Relaxed structures from a DFT study of Ru on Al's site in AlN (P63mc)

They can include metastable forms and reference structures, such as a clean host or a free molecule. Learned potentials proposed many of the starting structures, and made any amorphous part.

A periodic cell (Al31N32Ru, charge +1), relaxed in DD-RSH-CAM:
64
Lattice="7.7677 2.6908 -4.9791 -1.5535 8.0724 -4.9791 7.7677 2.6908 4.9791" pbc="T T T"
N 4.658 9.867 -8.043
N 7.768 9.864 -8.043
Al 3.106 8.966 -7.459
Al 6.212 8.97 -7.458
N 4.663 6.277 -5.558
N 7.767 6.35 -5.581
N 3.113 8.965 -5.562
N 6.213 8.975 -5.563
N 9.322 8.976 -5.563
N 10.869 11.656 -5.562
Ru 7.765 4.485 -5.096
Al 3.105 7.176 -4.968
Al 4.662 9.866 -4.977
Al 7.766 9.864 -4.976
Al 10.874 9.866 -4.967
Al 4.613 4.5 -4.948
Al 0.009 7.128 -4.949
Al 6.177 7.208 -4.947
Al 9.356 7.208 -4.948
Al 12.417 12.509 -4.948
N 1.557 4.489 -3.078
N 4.654 4.486 -3.063
N 7.764 4.486 -3.077
N 10.876 4.485 -3.064
N 3.107 7.175 -3.073
N 6.209 7.18 -3.063
N 9.319 7.176 -3.064
N 12.419 7.178 -3.078
N 4.657 9.86 -3.079
N 7.768 9.86 -3.078
N 10.873 9.867 -3.068
N 13.974 9.872 -3.078
Al 3.101 3.584 -2.48
Al 6.199 3.582 -2.477
Al 9.332 3.581 -2.477
Al 1.561 6.28 -2.482
Al 4.655 6.281 -2.475
Al 7.764 6.294 -2.477
Al 10.872 6.279 -2.479
Al 3.109 8.961 -2.481
Al 6.214 8.976 -2.48
Al 9.323 8.971 -2.481
Al 12.426 8.97 -2.484
N 1.613 0.862 -0.601
N 3.104 3.586 -0.579
N 6.217 3.591 -0.575
N 9.315 3.59 -0.576
N 13.919 6.242 -0.602
N 4.657 6.28 -0.581
N 7.765 6.273 -0.575
N 10.869 6.275 -0.584
N 6.214 8.971 -0.579
N 9.326 8.965 -0.583
Al 3.153 1.809 0.031
Al 4.659 4.492 0.003
Al 7.766 4.485 0.019
Al 10.875 4.485 0.004
Al 6.206 7.172 0.003
Al 9.321 7.173 0.003
N 10.879 4.486 1.902
N 7.764 4.486 1.969
Al 6.185 3.572 2.454
Al 9.347 3.572 2.454
Al 7.766 6.311 2.454

A periodic cell (Al31N32Ru, net moment 1 μB), relaxed in DD-RSH-CAM:
64
Lattice="7.7677 2.6908 -4.9791 -1.5535 8.0724 -4.9791 7.7677 2.6908 4.9791" pbc="T T T"
N 4.66 9.874 -8.049
N 7.772 9.856 -8.037
Al 3.113 8.974 -7.457
Al 6.208 8.975 -7.459
N 4.649 6.285 -5.561
N 7.725 6.421 -5.588
N 3.146 8.972 -5.562
N 6.207 8.99 -5.564
N 9.328 8.978 -5.563
N 10.87 11.648 -5.563
Ru 7.807 4.46 -5.149
Al 4.613 4.501 -4.953
Al 0.033 7.128 -4.951
Al 3.1 7.179 -4.976
Al 6.176 7.207 -4.953
Al 9.323 7.195 -4.96
Al 4.671 9.879 -4.972
Al 7.768 9.861 -4.98
Al 10.871 9.868 -4.965
Al 12.411 12.545 -4.96
N 1.551 4.484 -3.075
N 4.646 4.491 -3.058
N 7.774 4.48 -3.065
N 10.885 4.485 -3.058
N 3.103 7.177 -3.077
N 6.201 7.184 -3.058
N 9.313 7.171 -3.07
N 12.41 7.186 -3.087
N 4.659 9.867 -3.075
N 7.77 9.851 -3.087
N 10.867 9.87 -3.066
N 13.963 9.876 -3.087
Al -0.015 3.631 -2.488
Al 3.098 3.581 -2.478
Al 6.213 3.598 -2.492
Al 9.323 3.586 -2.487
Al 1.561 6.276 -2.478
Al 4.652 6.283 -2.478
Al 7.758 6.273 -2.492
Al 10.867 6.28 -2.48
Al 3.113 8.963 -2.478
Al 6.215 8.979 -2.478
Al 9.32 8.961 -2.478
Al 12.421 8.973 -2.482
N 1.754 0.782 -0.617
N 3.097 3.579 -0.578
N 6.214 3.601 -0.572
N 9.316 3.59 -0.571
N 13.835 6.243 -0.609
N 4.651 6.283 -0.584
N 7.755 6.271 -0.572
N 10.852 6.273 -0.585
N 9.338 8.934 -0.583
N 6.215 8.981 -0.578
Al 3.165 1.788 0.029
Al 4.65 4.493 -0.001
Al 7.766 4.484 0.034
Al 10.878 4.486 -0.001
Al 6.201 7.18 -0.001
Al 9.315 7.16 0.007
N 10.889 4.489 1.892
N 7.773 4.481 2.011
Al 6.168 3.578 2.491
Al 9.376 3.555 2.488

A periodic cell (Al31N32Ru, charge -1, net moment 2 μB), relaxed in DD-RSH-CAM:
64
Lattice="7.7677 2.6908 -4.9791 -1.5535 8.0724 -4.9791 7.7677 2.6908 4.9791" pbc="T T T"
N 4.657 9.867 -8.046
N 7.773 9.855 -8.036
Al 3.112 8.974 -7.452
Al 6.209 8.975 -7.457
N 4.656 6.281 -5.56
N 7.758 6.549 -5.614
N 3.149 8.974 -5.559
N 6.199 9.009 -5.566
N 9.348 8.995 -5.56
N 10.866 11.623 -5.56
Ru 7.778 4.479 -5.132
Al 0.023 7.147 -4.96
Al 3.101 7.178 -4.98
Al 6.198 7.214 -4.965
Al 9.325 7.201 -4.965
Al 4.667 9.882 -4.973
Al 7.773 9.859 -4.984
Al 10.877 9.864 -4.961
Al 12.407 12.54 -4.965
N 1.56 4.488 -3.083
N 4.646 4.489 -3.062
N 10.886 4.485 -3.057
N 3.106 7.176 -3.082
N 6.203 7.185 -3.062
N 9.319 7.177 -3.067
N 12.409 7.187 -3.09
N 7.77 9.849 -3.092
N 4.66 9.857 -3.083
N 10.87 9.869 -3.059
N 13.961 9.876 -3.09
N 7.769 4.483 -3.016
Al -0.006 3.644 -2.464
Al 3.1 3.582 -2.481
Al 6.22 3.597 -2.496
Al 9.314 3.591 -2.489
Al 1.563 6.276 -2.474
Al 4.656 6.28 -2.486
Al 7.762 6.268 -2.496
Al 10.866 6.28 -2.478
Al 3.113 8.961 -2.474
Al 6.215 8.978 -2.481
Al 9.318 8.962 -2.473
Al 12.426 8.97 -2.478
N 1.796 0.756 -0.635
N 3.108 3.587 -0.583
N 6.211 3.601 -0.568
N 9.318 3.589 -0.565
N 13.742 6.151 -0.635
N 4.656 6.28 -0.588
N 7.754 6.273 -0.568
N 10.832 6.271 -0.586
N 9.337 8.929 -0.58
N 6.215 8.967 -0.583
Al 3.142 1.787 0.019
Al 4.654 4.491 -0.001
Al 7.766 4.485 0.039
Al 10.883 4.482 -0.005
Al 6.204 7.177 -0.001
Al 9.31 7.161 0.007
Al 12.386 7.169 0.014
N 10.89 4.49 1.887
N 7.766 4.485 2.02
Al 6.162 3.564 2.516
Al 9.373 3.557 2.509

A periodic cell (Al31N32Ru, charge -2, net moment 3 μB), relaxed in DD-RSH-CAM:
64
Lattice="7.7677 2.6908 -4.9791 -1.5535 8.0724 -4.9791 7.7677 2.6908 4.9791" pbc="T T T"
N 4.652 9.867 -8.055
N 7.779 9.853 -8.048
Al 3.103 8.973 -7.455
Al 6.21 8.978 -7.462
N 7.756 6.518 -5.677
N 4.65 6.285 -5.568
N 3.137 8.966 -5.562
N 6.2 9.004 -5.571
N 9.352 8.977 -5.563
N 10.883 11.629 -5.563
Al 0.011 7.185 -4.986
Al 3.101 7.178 -4.981
Al 6.221 7.186 -4.991
Al 9.299 7.167 -4.988
Al 7.782 9.846 -4.975
Al 4.657 9.867 -4.965
Al 10.877 9.864 -4.974
Al 12.424 12.579 -4.988
Ru 7.772 4.481 -4.777
N 1.57 4.49 -3.088
N 4.653 4.485 -3.076
N 10.891 4.48 -3.068
N 3.109 7.174 -3.081
N 6.209 7.181 -3.076
N 9.316 7.182 -3.076
N 12.396 7.196 -3.092
N 4.664 9.848 -3.087
N 7.765 9.838 -3.093
N 10.865 9.871 -3.073
N 13.947 9.883 -3.092
N 7.771 4.482 -2.58
Al 3.103 3.587 -2.488
Al 6.201 3.582 -2.453
Al 9.34 3.576 -2.45
Al 1.562 6.267 -2.477
Al 4.666 6.274 -2.498
Al 7.765 6.292 -2.453
Al 10.865 6.277 -2.483
Al 3.121 8.967 -2.476
Al 6.213 8.972 -2.487
Al 9.315 8.969 -2.476
Al 12.42 8.973 -2.483
N 1.766 0.774 -0.698
N 13.768 6.168 -0.698
N 3.101 3.585 -0.592
N 4.659 6.279 -0.597
N 10.837 6.272 -0.591
N 9.338 8.944 -0.583
N 6.212 8.974 -0.591
N 6.15 3.564 -0.542
N 9.381 3.552 -0.54
N 7.755 6.345 -0.542
Al 7.766 4.485 -0.13
Al 3.104 1.778 -0.007
Al 4.637 4.486 0.008
Al 10.899 4.481 0.004
Al 6.2 7.194 0.008
Al 9.319 7.177 0.014
Al 12.422 7.164 -0.013
N 7.765 4.486 1.845
N 10.897 4.501 1.886
Al 6.206 3.592 2.469
Al 9.325 3.584 2.465
Al 7.759 6.282 2.468

A periodic cell (Al31N32Ru, charge -3, net moment 2 μB), relaxed in DD-RSH-CAM:
64
Lattice="7.7677 2.6908 -4.9791 -1.5535 8.0724 -4.9791 7.7677 2.6908 4.9791" pbc="T T T"
N 4.642 9.841 -8.034
N 7.792 9.827 -8.03
Al 3.09 8.97 -7.439
Al 6.212 8.966 -7.45
N 7.753 6.471 -5.706
N 4.643 6.288 -5.558
N 6.199 8.985 -5.56
N 3.112 8.964 -5.546
N 9.358 8.953 -5.548
N 10.907 11.636 -5.548
Al 4.703 4.476 -4.982
Al 6.242 7.142 -4.982
Al 9.273 7.117 -4.971
Al -0.019 7.233 -4.972
Al 3.094 7.182 -4.965
Al 7.787 9.832 -4.975
Al 4.647 9.857 -4.964
Al 10.877 9.864 -4.963
Al 12.455 12.627 -4.971
Ru 7.775 4.479 -4.42
N 1.572 4.483 -3.09
N 4.629 4.486 -3.061
N 10.919 4.482 -3.051
N 3.11 7.174 -3.063
N 6.196 7.201 -3.061
N 9.332 7.203 -3.055
N 12.397 7.205 -3.093
N 4.671 9.85 -3.09
N 7.764 9.838 -3.095
N 10.862 9.873 -3.061
N 13.94 9.878 -3.093
Al 3.092 3.58 -2.479
Al 6.184 3.569 -2.467
Al 9.36 3.564 -2.465
Al 1.565 6.248 -2.46
Al 4.667 6.274 -2.486
Al 7.767 6.313 -2.467
Al 10.876 6.281 -2.471
Al 3.138 8.973 -2.46
Al 6.212 8.985 -2.479
Al 9.311 8.982 -2.46
Al 12.417 8.975 -2.474
N 7.772 4.482 -2.377
N 1.722 0.8 -0.729
N 13.807 6.194 -0.727
N 3.091 3.582 -0.584
N 4.66 6.278 -0.588
N 10.853 6.283 -0.581
N 6.21 8.984 -0.585
N 9.327 8.967 -0.568
N 6.12 3.545 -0.542
N 9.42 3.53 -0.54
N 7.758 6.38 -0.542
Al 7.77 4.483 -0.237
Al 3.049 1.78 0.008
Al 4.628 4.479 0.011
Al 10.913 4.484 0.005
Al 6.202 7.205 0.011
Al 9.322 7.191 0.015
N 7.763 4.487 1.786
N 10.896 4.501 1.885
Al 9.303 3.597 2.447
Al 6.224 3.604 2.451
Al 7.758 6.261 2.451

A periodic cell (Al31N32Ru, charge -4, net moment 1 μB), relaxed in DD-RSH-CAM:
64
Lattice="7.7677 2.6908 -4.9791 -1.5535 8.0724 -4.9791 7.7677 2.6908 4.9791" pbc="T T T"
N 4.635 9.838 -8.004
N 7.816 9.755 -7.946
Al 3.064 8.979 -7.409
Al 6.212 8.959 -7.43
N 7.712 6.499 -5.681
N 6.168 8.998 -5.55
N 4.619 6.302 -5.543
N 9.38 8.928 -5.52
N 3.08 8.985 -5.514
N 10.938 11.628 -5.52
Al 6.207 7.185 -4.987
Al 7.791 9.827 -5.03
Al 9.271 7.051 -4.934
Al 3.055 7.205 -4.946
Al -0.12 7.325 -4.892
Al 4.619 9.864 -4.947
Al 10.884 9.859 -4.939
Al 12.505 12.657 -4.936
Ru 8.103 4.297 -4.637
N 7.764 9.825 -3.152
N 1.578 4.459 -3.074
N 4.651 4.482 -3.077
N 6.211 7.184 -3.076
N 12.399 7.214 -3.082
N 4.694 9.857 -3.072
N 13.932 9.872 -3.083
N 10.995 4.496 -2.966
N 3.125 7.164 -3.04
N 9.334 7.213 -3.023
N 10.854 9.878 -3.035
Al 9.317 3.589 -2.612
Al 3.105 3.564 -2.484
Al 6.184 3.556 -2.455
N 7.693 4.525 -2.473
Al 4.681 6.266 -2.478
Al 7.781 6.316 -2.458
Al 10.882 6.284 -2.451
Al 6.233 8.982 -2.484
Al 12.407 8.981 -2.46
Al 1.587 6.219 -2.422
Al 3.174 8.967 -2.423
Al 9.291 9.002 -2.43
N 1.803 0.753 -0.892
N 13.766 6.215 -0.697
N 9.396 3.543 -0.586
N 3.114 3.601 -0.6
N 4.67 6.272 -0.581
N 10.827 6.302 -0.572
N 6.205 8.957 -0.599
N 6.122 3.549 -0.537
N 7.754 6.376 -0.539
N 9.294 8.984 -0.535
Al 7.765 4.485 -0.286
Al 10.919 4.482 -0.051
Al 4.629 4.481 0.02
Al 6.201 7.204 0.019
Al 9.302 7.212 0.031
Al 12.417 7.176 -0.007
Al 2.916 1.824 0.088
N 7.748 4.496 1.778
N 10.908 4.507 1.826
Al 9.312 3.593 2.329
Al 6.224 3.61 2.477
Al 7.753 6.259 2.474

A periodic cell (Al31N32Ru, charge -5), relaxed in DD-RSH-CAM:
64
Lattice="7.7677 2.6908 -4.9791 -1.5535 8.0724 -4.9791 7.7677 2.6908 4.9791" pbc="T T T"
N 4.629 9.825 -7.993
N 7.817 9.733 -7.912
Al 6.21 8.949 -7.422
Al 3.05 8.98 -7.395
N 7.723 6.504 -5.694
N 4.622 6.3 -5.541
N 9.393 8.918 -5.518
N 3.068 8.975 -5.507
N 6.16 8.98 -5.547
N 10.954 11.623 -5.518
Al 7.793 9.814 -5.053
Al 4.677 4.489 -4.976
Al 6.218 7.158 -4.976
Al 4.607 9.853 -4.951
Al 9.273 7.037 -4.926
Al 3.052 7.206 -4.942
Al -0.173 7.421 -4.869
Al 10.888 9.859 -4.934
Al 12.525 12.668 -4.925
Ru 8.084 4.299 -4.585
N 7.764 9.806 -3.181
N 1.587 4.454 -3.077
N 4.648 4.483 -3.069
N 6.209 7.187 -3.069
N 12.403 7.218 -3.084
N 4.703 9.853 -3.077
N 13.931 9.865 -3.084
N 3.131 7.161 -3.033
N 9.34 7.222 -3.015
N 10.853 9.878 -3.032
N 11.014 4.506 -2.933
Al 9.307 3.595 -2.627
Al 3.107 3.555 -2.481
Al 6.199 3.559 -2.479
Al 4.687 6.263 -2.47
Al 7.784 6.306 -2.477
Al 6.242 8.985 -2.481
Al 12.406 8.981 -2.457
N 7.692 4.529 -2.38
Al 1.591 6.209 -2.418
Al 10.889 6.29 -2.444
Al 3.185 8.97 -2.418
Al 9.283 9.013 -2.417
N 1.786 0.762 -0.992
N 13.764 6.205 -0.714
N 9.407 3.537 -0.566
N 3.111 3.596 -0.598
N 4.676 6.269 -0.574
N 10.838 6.318 -0.568
N 6.208 8.96 -0.598
N 6.109 3.532 -0.539
N 7.763 6.398 -0.538
N 9.296 8.998 -0.528
Al 7.758 4.49 -0.318
Al 10.932 4.488 -0.074
Al 4.629 4.467 0.017
Al 6.212 7.211 0.018
Al 9.307 7.227 0.028
Al 2.806 1.819 0.111
N 7.736 4.503 1.737
N 10.924 4.517 1.798
Al 9.311 3.593 2.255
Al 6.234 3.607 2.468
Al 7.76 6.251 2.467

A periodic cell (Al31N32Ru, charge -1, net moment 4 μB), relaxed in DD-RSH-CAM:
64
Lattice="7.7677 2.6908 -4.9791 -1.5535 8.0724 -4.9791 7.7677 2.6908 4.9791" pbc="T T T"
N 4.653 9.87 -8.052
N 7.773 9.863 -8.052
Al 3.107 8.971 -7.457
Al 6.209 8.978 -7.464
N 7.77 6.497 -5.661
N 4.66 6.281 -5.563
N 3.144 8.966 -5.561
N 6.205 9.002 -5.57
N 9.347 8.988 -5.566
N 10.871 11.632 -5.564
Al 3.106 7.176 -4.979
Al 6.215 7.201 -4.987
Al 9.317 7.195 -4.979
Al 4.665 9.869 -4.962
Al 7.777 9.852 -4.977
Al 10.877 9.866 -4.969
Al 12.412 12.551 -4.98
Ru 7.788 4.49 -4.928
N 1.566 4.491 -3.087
N 4.653 4.484 -3.07
N 10.878 4.479 -3.067
N 3.108 7.175 -3.081
N 6.211 7.178 -3.077
N 9.31 7.173 -3.074
N 12.405 7.188 -3.083
N 7.766 9.842 -3.092
N 4.661 9.853 -3.08
N 10.867 9.868 -3.068
N 13.953 9.881 -3.091
N 7.754 4.475 -2.782
Al 3.102 3.586 -2.484
Al 1.56 6.274 -2.482
Al 4.662 6.276 -2.493
Al 10.865 6.276 -2.483
Al 3.113 8.964 -2.478
Al 6.214 8.971 -2.486
Al 9.317 8.965 -2.48
Al 12.423 8.971 -2.481
Al 6.19 3.577 -2.433
Al 9.328 3.576 -2.444
Al 7.757 6.285 -2.45
N 1.756 0.794 -0.681
N 13.793 6.18 -0.65
N 3.103 3.586 -0.584
N 4.658 6.279 -0.593
N 10.839 6.27 -0.591
N 9.339 8.942 -0.586
N 6.215 8.975 -0.588
N 6.177 3.58 -0.54
N 9.347 3.571 -0.545
N 7.755 6.31 -0.548
Al 3.136 1.782 0.003
Al 4.642 4.491 0.013
Al 7.764 4.485 -0.035
Al 10.889 4.483 0.004
Al 6.2 7.188 0.006
Al 9.318 7.171 0.01
Al 12.399 7.167 -0.001
Al 7.79 9.859 -0.005
N 7.763 4.486 1.893
N 10.893 4.496 1.889
Al 6.195 3.583 2.486
Al 9.339 3.575 2.462
Al 7.759 6.301 2.464

A periodic cell (Al31N32Ru, charge -1, net moment 4 μB), relaxed in HSE06:
64
Lattice="7.7677 2.6908 -4.9791 -1.5535 8.0724 -4.9791 7.7677 2.6908 4.9791" pbc="T T T"
N 4.652 9.863 -8.047
N 7.774 9.859 -8.048
Al 3.103 8.969 -7.456
Al 6.211 8.974 -7.463
N 7.772 6.485 -5.659
N 4.655 6.282 -5.562
N 3.136 8.972 -5.56
N 6.206 8.993 -5.567
N 9.346 8.982 -5.563
N 10.878 11.634 -5.562
Al 0.012 7.175 -4.978
Al 3.103 7.181 -4.978
Al 6.214 7.19 -4.981
Al 9.32 7.187 -4.974
Al 4.665 9.866 -4.962
Al 7.777 9.851 -4.979
Al 10.878 9.865 -4.969
Al 12.42 12.554 -4.973
Ru 7.784 4.489 -4.926
N 1.564 4.491 -3.089
N 4.648 4.483 -3.067
N 10.88 4.479 -3.064
N 3.107 7.176 -3.079
N 6.209 7.178 -3.073
N 9.314 7.176 -3.071
N 12.407 7.189 -3.08
N 7.765 9.846 -3.093
N 4.663 9.856 -3.077
N 10.866 9.867 -3.068
N 13.955 9.877 -3.09
N 7.75 4.472 -2.795
Al 3.098 3.584 -2.483
Al 9.326 3.576 -2.455
Al 1.561 6.272 -2.48
Al 4.661 6.276 -2.492
Al 7.76 6.284 -2.46
Al 10.865 6.276 -2.482
Al 3.114 8.966 -2.478
Al 6.215 8.972 -2.486
Al 9.315 8.967 -2.478
Al 12.422 8.972 -2.479
Al 6.186 3.573 -2.441
N 1.744 0.802 -0.679
N 3.108 3.589 -0.585
N 9.35 3.571 -0.552
N 13.804 6.186 -0.649
N 4.66 6.28 -0.591
N 7.756 6.308 -0.555
N 10.844 6.275 -0.588
N 6.215 8.974 -0.588
N 9.332 8.951 -0.583
N 6.18 3.577 -0.545
Al 3.127 1.789 0.008
Al 4.646 4.492 0.013
Al 7.766 4.483 -0.043
Al 10.892 4.485 0
Al 6.202 7.187 0.005
Al 9.317 7.176 0.006
Al 12.405 7.173 0.004
N 7.764 4.486 1.881
N 10.89 4.495 1.886
Al 6.201 3.587 2.483
Al 9.334 3.579 2.46
Al 7.761 6.294 2.462

A periodic cell (Al31N32Ru, atomic moments summing to 0.8 μB), relaxed in r2SCAN:
64
Lattice="7.7677 2.6908 -4.9791 -1.5535 8.0724 -4.9791 7.7677 2.6908 4.9791" pbc="T T T"
N 4.663 9.865 -8.041
N 7.775 9.865 -8.04
Al 3.112 8.972 -7.452
Al 6.218 8.972 -7.456
N 4.663 6.277 -5.557
N 7.788 6.418 -5.59
N 3.146 8.974 -5.559
N 6.222 8.978 -5.563
N 9.335 8.974 -5.558
N 10.863 11.631 -5.563
Ru 7.738 4.437 -5.179
Al 0.027 7.157 -4.952
Al 3.109 7.184 -4.97
Al 6.201 7.195 -4.952
Al 9.349 7.189 -4.951
Al 4.681 9.873 -4.976
Al 7.776 9.863 -4.979
Al 10.876 9.858 -4.959
Al 4.595 4.492 -4.945
Al 12.397 12.522 -4.95
N 1.557 4.489 -3.08
N 4.65 4.494 -3.056
N 7.763 4.479 -3.064
N 10.888 4.489 -3.053
N 3.109 7.174 -3.076
N 6.211 7.184 -3.06
N 9.32 7.178 -3.062
N 12.414 7.192 -3.09
N 4.668 9.858 -3.08
N 7.775 9.862 -3.083
N 10.875 9.869 -3.06
N 13.974 9.876 -3.084
Al -0.001 3.628 -2.49
Al 3.103 3.585 -2.479
Al 6.212 3.592 -2.492
Al 9.322 3.593 -2.489
Al 1.565 6.279 -2.476
Al 4.66 6.286 -2.476
Al 7.764 6.273 -2.494
Al 10.871 6.284 -2.474
Al 3.116 8.959 -2.479
Al 6.224 8.978 -2.479
Al 9.325 8.97 -2.476
Al 12.43 8.976 -2.478
N 1.744 0.841 -0.613
N 3.119 3.593 -0.582
N 6.221 3.596 -0.576
N 9.315 3.589 -0.573
N 13.765 6.182 -0.622
N 4.664 6.289 -0.581
N 7.752 6.272 -0.575
N 10.835 6.28 -0.584
N 6.217 8.989 -0.576
N 9.336 8.961 -0.582
Al 3.169 1.813 0.034
Al 4.665 4.499 -0.006
Al 7.767 4.483 0.032
Al 10.877 4.488 -0.007
Al 6.208 7.185 0.001
Al 9.304 7.175 0.004
N 10.89 4.493 1.888
N 7.763 4.48 2.004
Al 6.16 3.566 2.486
Al 9.37 3.574 2.489
